Relaxed structures: InAlO3

One point defect at a time was put into InAlO3: Al vacancy; Al-on-In antisite; O interstitial. The perfect cell has 30 atoms. Its lattice was held, and the atoms relaxed.

A neutral Al-on-In antisite in InAlO3 (P63/mmc), 30-atom cell, relaxed in PBEsol (VASP):
{"group": "P-31m", "cell": {"a": 5.639, "c": 11.906}, "sites": [["Al", "1b", 0, 0, 0.5], ["Al", "6k", 0, 0.3291, 0.7454], ["In", "1a", 0, 0, 0], ["In", "2c", "1/3", "2/3", 0], ["In", "2d", "1/3", "2/3", 0.5], ["O", "2e", 0, 0, 0.246], ["O", "4h", "1/3", "2/3", 0.2588], ["O", "6k", 0, 0.3022, 0.5858], ["O", "6k", 0, 0.3362, 0.9061]]}

A neutral O interstitial in InAlO3 (P63/mmc), 30-atom cell, relaxed in PBEsol (VASP):
31
Lattice="4.8837 -2.8196 0 -4.8837 -2.8196 0 0 0 -11.9061" pbc="T T T"
In 1.586 -2.806 -11.823
O -3.303 -3.618 -10.859
O -1.636 -1.023 -10.853
O -0.079 -3.75 -10.782
O 2.113 -2.407 -9.259
O -0.064 -0.083 -8.957
Al -0.27 -3.941 -8.921
Al -3.285 -3.525 -8.938
O -1.641 -2.812 -8.903
Al -1.58 -1.027 -8.929
O 1.458 -3.529 -8.594
O 1.528 -0.966 -7.077
O -0.201 -3.883 -7.001
O -1.611 -0.984 -7.006
In 1.542 -2.881 -6.039
In -1.719 -2.867 -5.914
In -0.081 -0.057 -5.847
O 1.563 -4.716 -4.858
O -0.046 -1.961 -4.851
O 3.126 -1.922 -4.844
Al 1.56 -4.701 -2.972
O -1.694 -2.838 -2.953
O 1.565 -2.844 -2.976
O 4.814 -2.844 -3.002
Al -0.045 -1.915 -2.977
Al 3.171 -1.911 -2.981
O 1.547 -4.658 -1.11
O -0.007 -1.89 -1.102
O 3.186 -1.906 -1.095
In -1.673 -2.812 -0.105
In 4.826 -2.809 -0.038
